Relaxed structures: BiVO4

Films of BiVO4 with (001) faces were cut to different thicknesses. Each has the bulk's composition, and bare surfaces. The in-plane lattice was held at the bulk's, and all atoms relaxed.

BiVO4 (I41/a), relaxed in PBE (GPAW):
{"group": "I4_1/a", "origin": 2, "cell": {"a": 5.168, "c": 11.762}, "sites": [["Bi", "4a", 0, 0.25, 0.125], ["O", "16f", 0.1393, 0.0005, 0.7033], ["V", "4b", 0, 0.25, 0.625]]}

The (001) surface of BiVO4 (I41/a), 5.9 Å film, relaxed in PBE (GPAW):
12
Lattice="5.168 0 0 0 5.168 0 0 0 17.7851" pbc="T T F"
O 2.438 1.854 6.57
O 0.146 3.314 6.57
V 1.292 2.584 7.526
Bi 3.876 0 7.594
O 0.447 1.224 8.434
O 2.137 3.944 8.434
O 3.031 1.224 9.351
O 4.721 3.944 9.351
Bi 1.292 0 10.191
V 3.876 2.584 10.259
O 5.022 1.854 11.215
O 2.73 3.314 11.215

The (001) surface of BiVO4 (I41/a), 8.8 Å film, relaxed in PBE (GPAW):
18
Lattice="5.168 0 0 0 5.168 0 0 0 20.7277" pbc="T T F"
O 2.452 1.794 6.564
O 0.132 3.374 6.564
V 1.292 2.584 7.492
Bi 3.876 0 7.564
O 0.46 1.256 8.402
O 2.124 3.912 8.402
O 3.146 1.293 9.442
O 4.606 3.875 9.442
Bi 1.292 0 10.364
V 3.876 2.584 10.364
O 5.167 1.854 11.286
O 2.585 3.314 11.286
O 2.548 0.832 12.325
O 0.036 4.336 12.325
V 3.876 0 13.235
Bi 1.292 2.584 13.163
O 4.666 1.16 14.163
O 3.086 4.008 14.163

The (001) surface of BiVO4 (I41/a), 11.8 Å film, relaxed in PBE (GPAW):
24
Lattice="5.168 0 0 0 5.168 0 0 0 23.6699" pbc="T T F"
O 2.441 1.832 6.524
O 0.143 3.336 6.524
Bi 3.876 0 7.541
V 1.292 2.584 7.471
O 0.454 1.24 8.386
O 2.13 3.928 8.386
O 3.087 1.234 9.337
O 4.665 3.934 9.337
Bi 1.292 0 10.211
V 3.876 2.584 10.232
O 5.102 1.919 11.186
O 2.65 3.249 11.186
O 2.65 0.665 12.484
O 5.102 4.503 12.484
V 3.876 0 13.438
Bi 1.292 2.584 13.459
O 4.665 1.35 14.333
O 3.087 3.818 14.333
O 2.13 1.344 15.284
O 0.454 3.824 15.284
Bi 3.876 2.584 16.129
V 1.292 0 16.199
O 0.143 0.752 17.145
O 2.441 4.416 17.145
